Triclinic Li2CaMgBr4Cl2 from first principles

This crystal was derived from Li2CaMgCl6 (R3) by replacing 66.7% of the Cl by Br in an ordered pattern.

How was it computed?
We optimised the atoms and lattice with plane-wave r2SCAN in our DFT code. We then ran the hybrid RS-DDH+SOC (our DFT code) on the result. For comparison we relaxed it with PBEsol (our DFT code).

Computing times, on virtual CPUs of a shared AMD EPYC server
Method | k-points | One run
r2SCAN (our DFT code) | 5×5×5 | 2.2 min on 1 CPU
PBEsol (our DFT code) | 5×5×5 | 86 s on 1 CPU
r2SCAN+D3(BJ) (our DFT code) | 5×5×5 | 87 s on 1 CPU
HSE06 (VASP) | 3×3×3 | not given
RS-DDH+SOC (our DFT code) | 3×3×3 | 3.1 min on 4 CPUs
One run is the wall time to compute the 10-atom cell from scratch, at fixed geometry with those k-points, plus any analysis of its bands, orbitals and charges, which differs between methods. One run of RS-DDH+SOC (our DFT code) leaves out the run for its permittivity.

The formation energy's elemental references include the Br2 molecule. RS-DDH is a range-separated dielectric-dependent hybrid on PBE, with a quarter of exact exchange within the Thomas-Fermi range and a share 1/ε∞ beyond it. By the cell's electronic permittivity in r2SCAN, 1/ε∞ is 32.9%.

Where are the atoms?
The crystal is triclinic (P1). Its primitive cell in fractional coordinates:
a, b, c = 7.329, 7.407, 7.341 Å; α, β, γ = 53.99°, 55.25°, 55.2°
Li 0.9762 0.0339 0.9933
Li 0.4842 0.4948 0.5385
Mg 0.3189 0.3171 0.2879
Br 0.5805 0.9017 0.2293
Br 0.9138 0.2209 0.5671
Br 0.1075 0.7145 0.3722
Br 0.3876 0.0987 0.7088
Cl 0.2247 0.5623 0.9132
Cl 0.7023 0.3859 0.0859
Ca 0.8162 0.7822 0.8158

What does the calculation predict?
Property | Method and value
Band gap (eV) | r2SCAN gives 5.43, PBEsol gives 4.59, RS-DDH+SOC gives 7.02
Formation energy (eV/atom) | r2SCAN gives −2.080, PBEsol gives −1.878
Volume per atom (Å³) | r2SCAN gives 24.77, PBEsol gives 24.01
Mean static permittivity | r2SCAN gives 8.6, PBEsol gives 8.8

In r2SCAN the gap is direct; the valence edge is mainly Br p. Local-orbital optB88-vdW in the program CP2K has no result, as it failed a test of convergence.

What is known of its stability?
At 0 K, r2SCAN finds no imaginary vibration at the zone centre. Its r2SCAN energy of mixing from Li2CaMgCl6 and Li2CaMgBr6 in the R3 structure is +4 meV/atom.